Computed properties of InB2N3 (Cm)

This crystal was built from AlB2N3 (Cm; itself made from BN by substitution) by replacing Al by In.

VASP relaxed the cell in PBE, with PBE PAW potentials (B, N, In_d), a 520 eV cutoff, Gaussian smearing of 0.1 eV. A copy was also relaxed with the machine-learned potential PET-MAD-S 1.6.

Computing times, on virtual CPUs of a shared server
Method | k-points | One run
PBE (VASP) | 13×13×6 | 5.2 min on 16 CPUs
r2SCAN (VASP) | 13×13×6 | 12 min on 16 CPUs
PET-MAD-S 1.6 | n/a | under 1 s on 1 CPU
One run is the wall time to compute the 12-atom cell from scratch, at fixed geometry with those k-points, plus any analysis of its bands, orbitals and charges, which differs between methods.

An atom moved by 1.4 Å as the cell relaxed, so its bonds may not be those that it was built with. The cell's proportions changed by 36% as it relaxed. A machine-learned potential finds that this structure, once disturbed, distorts and gains at least 159 meV per atom. The density of states is a broadened average over interpolated bands, and can be 20% or more from the value at the Fermi level itself.

The crystal is monoclinic (Cm). Its primitive cell in extended XYZ format, in Å:
12
Lattice="6.5083 -1.3462 -0.5413 6.5083 1.3462 -0.5413 -4.9057 0 7.9816" pbc="T T T"
B 1.59 0 3.559
B 3.658 0 6.162
B -2.728 0 4.469
B 5.934 0 3.349
N -2.845 0 6.026
N 7.394 0 3.07
N 8.405 0 -0.321
N 3.052 0 3.394
N 5.085 0 -0.135
N -1.244 0 3.996
In 0.136 0 0.534
In 3.441 0 1.114

At 0 K, PET-MAD-S 1.6 finds it unstable, with imaginary vibration in a supercell of 48 atoms (down to 80i cm⁻¹).

Method | Formation energy (eV/atom) | Volume per atom (Å³) | Bulk modulus (GPa) | Density of states within 0.4 eV of E_F (states/eV per atom)
PBE | −0.339 | 11.06 | n/a | 0.09
PET-MAD-S 1.6 | −0.497 | 10.72 | 145 | n/a

It has no band gap in PBE, and the states at the Fermi level are mainly N p.